Relaxed structures: TiNbAlC

Films of TiNbAlC with (11-20) faces were cut to different thicknesses. Each has the bulk's composition, and bare surfaces. The in-plane lattice was held at the bulk's, and all atoms relaxed.

TiNbAlC (P-3m1), relaxed in PBEsol (VASP):
{"group": "P-3m1", "cell": {"a": 3.064, "c": 13.772}, "sites": [["Al", "2d", "1/3", "2/3", 0.7543], ["C", "1a", 0, 0, 0], ["C", "1b", 0, 0, 0.5], ["Nb", "2d", "1/3", "2/3", 0.4101], ["Ti", "2d", "1/3", "2/3", 0.0822]]}

The (11-20) surface of TiNbAlC (P-3m1), 4.6 Å film, relaxed in PBEsol (VASP):
24
Lattice="13.7717 0 0 0 5.3075 0 0 0 16.0645" pbc="T T F"
C 6.886 2.654 6.534
Nb 8.028 0.95 6.57
C 0 2.654 6.58
Nb 5.743 4.357 6.57
Al 3.417 0.698 6.658
Ti 12.623 1.003 6.652
Ti 1.149 4.305 6.652
Al 10.354 4.61 6.658
C 0 0 8.032
C 6.886 0 8.032
Ti 1.163 1.764 8.032
Nb 5.649 1.757 8.032
Al 10.305 1.838 8.032
Al 3.466 3.47 8.032
Ti 12.609 3.544 8.032
Nb 8.123 3.55 8.032
Al 3.417 0.698 9.407
Ti 12.623 1.003 9.413
Ti 1.149 4.305 9.413
Al 10.354 4.61 9.407
Nb 8.028 0.95 9.494
C 0 2.654 9.485
C 6.886 2.654 9.53
Nb 5.743 4.357 9.494

The (11-20) surface of TiNbAlC (P-3m1), 6.1 Å film, relaxed in PBEsol (VASP):
32
Lattice="13.7717 0 0 0 5.3075 0 0 0 17.5967" pbc="T T F"
Nb 7.994 0.942 6.496
Nb 5.778 4.365 6.496
Ti 12.648 1.027 6.587
C 0 2.654 6.59
C 6.886 2.654 6.552
Ti 1.124 4.28 6.587
Al 3.408 0.627 6.92
Al 10.363 4.68 6.92
C 0 0 7.949
Al 10.343 1.903 7.853
Al 3.429 3.405 7.853
C 6.886 0 8.007
Ti 1.143 1.777 8.085
Nb 5.66 1.756 8.065
Ti 12.629 3.53 8.085
Nb 8.112 3.551 8.065
Nb 8.112 0.897 9.532
Ti 12.629 0.877 9.512
Ti 1.143 4.431 9.512
Nb 5.66 4.41 9.532
C 0 2.654 9.648
C 6.886 2.654 9.59
Al 3.429 0.751 9.744
Al 10.343 4.557 9.744
Al 10.363 2.027 10.676
Al 3.408 3.281 10.676
C 0 0 11.006
C 6.886 0 11.045
Ti 1.124 1.626 11.009
Ti 12.648 3.681 11.009
Nb 5.778 1.712 11.1
Nb 7.994 3.596 11.1

The (11-20) surface of TiNbAlC (P-3m1), 7.7 Å film, relaxed in PBEsol (VASP):
40
Lattice="13.7717 0 0 0 5.3075 0 0 0 19.129" pbc="T T F"
Nb 8.042 0.96 6.528
C 6.886 2.654 6.512
Nb 5.73 4.348 6.528
Ti 12.61 1.02 6.633
C 0 2.654 6.584
Ti 1.161 4.288 6.633
Al 3.403 0.685 6.817
Al 10.369 4.623 6.817
C 0 0 7.976
C 6.886 0 7.996
Nb 5.671 1.746 8.004
Ti 1.138 1.768 8.036
Al 10.339 1.845 8.024
Al 3.433 3.462 8.024
Ti 12.633 3.539 8.036
Nb 8.101 3.562 8.004
Al 3.39 0.918 9.564
Nb 8.112 0.887 9.564
Ti 12.63 0.885 9.564
C 0 2.654 9.564
C 6.886 2.654 9.564
Ti 1.142 4.423 9.564
Nb 5.66 4.421 9.564
Al 10.381 4.39 9.564
C 6.886 0 11.133
Nb 5.671 1.746 11.125
Ti 1.138 1.768 11.093
Al 10.339 1.845 11.105
Al 3.433 3.462 11.105
Ti 12.633 3.539 11.093
Nb 8.101 3.562 11.125
C 0 0 11.152
Al 3.403 0.685 12.312
Al 10.369 4.623 12.312
Ti 12.61 1.02 12.496
C 0 2.654 12.545
Ti 1.161 4.288 12.496
Nb 8.042 0.96 12.601
C 6.886 2.654 12.617
Nb 5.73 4.348 12.601
